PdAlSn (F-43m)

This crystal was modelled from PdAl2 (Fm-3m) by replacing 50% of the Al by Sn in an ordered pattern.

Method
Structure relaxed by r2SCAN in our DFT code. Also run on that structure: RPA@r2SCAN (VASP). Relaxed separately: the hybrid HSE06 (our DFT code) and PBEsol (our DFT code).

Computing times, on virtual CPUs of a shared Intel Xeon server
Method | k-points | One run
r2SCAN (our DFT code) | 11×11×11 | 33 s on 1 CPU
r2SCAN (VASP) | 11×11×11 | not given
PBEsol (our DFT code) | 11×11×11 | 33 s on 1 CPU
MS-B86bl (VASP) | 11×11×11 | not given
r2SCAN+D3(BJ)-ATM (our DFT code) | 11×11×11 | 32 s on 1 CPU
HSE03 (our DFT code) | 9×9×9 | 49 s on 4 CPUs
HSE06 (our DFT code) | 9×9×9 | 50 s on 4 CPUs
RPA@r2SCAN (VASP) | n/a | not given
One run is the wall time to compute the 3-atom cell from scratch, at fixed geometry with those k-points, plus any analysis of its bands, orbitals and charges, which differs between methods. The RPA's time for a cell covers about twenty starts of its program, on the primitive cell and several k-meshes, which count as one run.

The RPA's numerical error is about 5 meV per atom in a crystal with a clear gap and 15 in one without, or at times three times that, so it doesn't resolve smaller differences. The Fermi velocity is from interpolated bands, which at times puts it 10 to 20% too low. HSE06 tends to make a metal's bands too wide and its moments too large, so a GGA is often nearer to measurement. The density of states is a broadened average over interpolated bands, and can be 20% or more from the value at the Fermi level itself.

Structure
The crystal is cubic (F-43m). Its primitive cell in POSCAR format:
PdAlSn
1.0
0 3.0806 3.0806
3.0806 0 3.0806
3.0806 3.0806 0
Sn Al Pd
1 1 1
Direct
0.25 0.25 0.25
0.75 0.75 0.75
0 0 0

Properties
Formation energy (eV/atom): r2SCAN gives −0.494, HSE06 gives −0.594, PBEsol gives −0.522, RPA@r2SCAN gives −0.534
Volume per atom (Å³): r2SCAN gives 19.49, HSE06 gives 19.43, PBEsol gives 19.31
Bulk modulus (GPa): HSE06 gives 107, PBEsol gives 106
Density of states at E_F (states/eV per atom): r2SCAN gives 0.30, HSE06 gives 0.27, PBEsol gives 0.33
Shear modulus (GPa): HSE06 gives 33, PBEsol gives 32
Debye temperature from elasticity (K): HSE06 gives 269, PBEsol gives 265
Highest phonon at Γ (cm⁻¹): r2SCAN gives 209, HSE06 gives 208, PBEsol gives 213
Mean Fermi velocity (10⁵ m/s): r2SCAN gives 11.0, HSE06 gives 12.3, PBEsol gives 10.2

It has no band gap in r2SCAN. It has none in HSE03 or HSE06 either.

Stability
At 0 K, r2SCAN finds no imaginary vibration at the zone centre.